Relaxed structures: Hf3ZrC2S2

One point defect at a time was put into Hf3ZrC2S2: S-on-C antisite (next to 3 Hf and 3 Zr); Hf vacancy (site 2 of 3). The perfect cell has 32 atoms. Its lattice was held, and the atoms relaxed.

A neutral S-on-C antisite (next to 3 Hf and 3 Zr) in Hf3ZrC2S2 (P3m1), 32-atom cell, relaxed in r2SCAN (VASP):
{"group": "P3m1", "cell": {"a": 6.772, "c": 12.055}, "sites": [["C", "1a", 0, 0, 0.602], ["C", "3d", 0.5001, 0.0002, 0.6021], ["C", "3d", 0.5005, 0.0009, 0.0959], ["Hf", "1b", "1/3", "2/3", 0.5036], ["Hf", "1c", "2/3", "1/3", 0.7], ["Hf", "1c", "2/3", "1/3", 0.9985], ["Hf", "3d", 0.1656, 0.3312, 0.7001], ["Hf", "3d", 0.1796, 0.3593, 0.9952], ["Hf", "3d", 0.3314, 0.1657, 0.5033], ["S", "1a", 0, 0, 0.0964], ["S", "1b", "1/3", "2/3", 0.8446], ["S", "1c", "2/3", "1/3", 0.3597], ["S", "3d", 0.1671, 0.3342, 0.3561], ["S", "3d", 0.3339, 0.167, 0.8494], ["Zr", "1b", "1/3", "2/3", 0.2035], ["Zr", "3d", 0.3564, 0.1782, 0.2063]]}

A neutral S-on-C antisite (next to 3 Hf and 3 Zr) in Hf3ZrC2S2 (P3m1), 32-atom cell, relaxed in PBEsol (VASP):
{"group": "P3m1", "cell": {"a": 6.707, "c": 11.989}, "sites": [["C", "1a", 0, 0, 0.6018], ["C", "3d", 0.5001, 0.0001, 0.6019], ["C", "3d", 0.5003, 0.0006, 0.097], ["Hf", "1b", "1/3", "2/3", 0.5026], ["Hf", "1c", "2/3", "1/3", 0.7009], ["Hf", "1c", "2/3", "1/3", 0.998], ["Hf", "3d", 0.1656, 0.3313, 0.7009], ["Hf", "3d", 0.1786, 0.3572, 0.9946], ["Hf", "3d", 0.3316, 0.1658, 0.5023], ["S", "1a", 0, 0, 0.0972], ["S", "1b", "1/3", "2/3", 0.8446], ["S", "1c", "2/3", "1/3", 0.359], ["S", "3d", 0.1671, 0.3343, 0.3554], ["S", "3d", 0.334, 0.167, 0.8495], ["Zr", "1b", "1/3", "2/3", 0.204], ["Zr", "3d", 0.3543, 0.1771, 0.2068]]}

A neutral Hf vacancy (site 2 of 3) in Hf3ZrC2S2 (P3m1), 32-atom cell, relaxed in r2SCAN (VASP):
{"group": "P3m1", "cell": {"a": 6.772, "c": 12.055}, "sites": [["C", "1c", "2/3", "1/3", 0.0976], ["C", "1c", "2/3", "1/3", 0.6059], ["C", "3d", 0.1587, 0.3173, 0.5977], ["C", "3d", 0.1668, 0.3335, 0.0948], ["Hf", "1a", 0, 0, 0.4977], ["Hf", "1b", "1/3", "2/3", 0.9959], ["Hf", "3d", 0.0097, 0.5049, 0.5085], ["Hf", "3d", 0.3295, 0.1648, 0.702], ["Hf", "3d", 0.3376, 0.1688, 0.9986], ["S", "1a", 0, 0, 0.8492], ["S", "1b", "1/3", "2/3", 0.3563], ["S", "3d", 0.0006, 0.5003, 0.8526], ["S", "3d", 0.3366, 0.1683, 0.3547], ["Zr", "1a", 0, 0, 0.1995], ["Zr", "3d", 0.0024, 0.5012, 0.2008]]}

A neutral Hf vacancy (site 2 of 3) in Hf3ZrC2S2 (P3m1), 32-atom cell, relaxed in PBEsol (VASP):
{"group": "P3m1", "cell": {"a": 6.707, "c": 11.989}, "sites": [["C", "1c", "2/3", "1/3", 0.098], ["C", "1c", "2/3", "1/3", 0.6055], ["C", "3d", 0.1596, 0.3192, 0.5984], ["C", "3d", 0.1667, 0.3334, 0.0955], ["Hf", "1a", 0, 0, 0.4976], ["Hf", "1b", "1/3", "2/3", 0.9959], ["Hf", "3d", 0.0087, 0.5044, 0.5072], ["Hf", "3d", 0.3302, 0.1651, 0.7026], ["Hf", "3d", 0.3373, 0.1686, 0.9978], ["S", "1a", 0, 0, 0.8495], ["S", "1b", "1/3", "2/3", 0.3555], ["S", "3d", 0.0022, 0.5011, 0.8519], ["S", "3d", 0.3364, 0.1682, 0.3544], ["Zr", "1a", 0, 0, 0.2006], ["Zr", "3d", 0.0021, 0.501, 0.2017]]}
